Monoclinic RbReO3Cl from first principles

RbReO3Cl was built from RbUO3Cl (P21/m) by replacing U by Re.

The geometry is from r2SCAN (our DFT code, 500 eV cutoff) under symmetry constraints. Values from PBEsol (VASP) follow a separate relaxation.

Computing times, on virtual CPUs of a shared AMD EPYC server
Method | k-points | One run
r2SCAN (our DFT code) | 4×7×4 | 1.9 min on 2 CPUs
r2SCAN (VASP) | 4×7×4 | not given
PBEsol (VASP) | 4×7×4 | not given
TM (VASP) | 4×7×4 | not given
revTPSS (VASP) | 4×7×4 | not given
HSE12 (VASP) | 2×4×2 | not given
HSE06 (our DFT code) | 4×7×4 | 5.5 min on 16 CPUs
One run is the wall time to compute the 12-atom cell from scratch, at fixed geometry with those k-points, plus any analysis of its bands, orbitals and charges, which differs between methods.

An atom moved by 0.9 Å as the cell relaxed, so its bonds may not be those that it was built with. The cell's proportions changed by 34% as it relaxed. To within 0.02 Å, the relaxed crystal has the higher symmetry Cmcm. A machine-learned potential finds that this structure, once disturbed, distorts and gains at least 125 meV per atom. In a test of crystals so near a higher symmetry, about one in twenty had stopped over 1 meV per atom short of its minimum. r2SCAN tends to overstate a metal's moments. r2SCAN often misses the gap of magnetic compounds like this one. The density of states is a broadened average over interpolated bands, and can be 20% or more from the value at the Fermi level itself. The spins were started parallel, and another order may lie lower.

data_RbReO3Cl
_symmetry_space_group_name_H-M 'P21/m'
_symmetry_Int_Tables_number 11
_cell_length_a 6.516
_cell_length_b 3.99
_cell_length_c 10.283
_cell_angle_alpha 90
_cell_angle_beta 108.45
_cell_angle_gamma 90
loop_
_atom_site_label
_atom_site_fract_x
_atom_site_fract_y
_atom_site_fract_z
O1 0.536 0.25 0.5722
O2 0.1587 0.25 0.3065
O3 0.6482 0.25 0.3066
Cl1 0.3078 0.75 0.1147
Rb1 0.1754 0.25 0.8512
Re1 0.4361 0.25 0.372

At 0 K, the machine-learned potential MACE-MPA-0 finds almost no stiffness against one strain.

Property | Method and value
Formation energy (eV/atom) | r2SCAN gives −1.646
Spin moment per atom (μB) | r2SCAN gives 0.14, PBEsol gives 0.02
Volume per atom (Å³) | r2SCAN gives 21.14
Density of states within 0.4 eV of E_F (states/eV per atom) | r2SCAN gives 0.16, PBEsol gives 0.30

It has no band gap in r2SCAN, and the states at the Fermi level are mainly Re d. The machine-learned potential MACE-MPA-0 disagrees on the volume per atom, giving 23.28 Å³.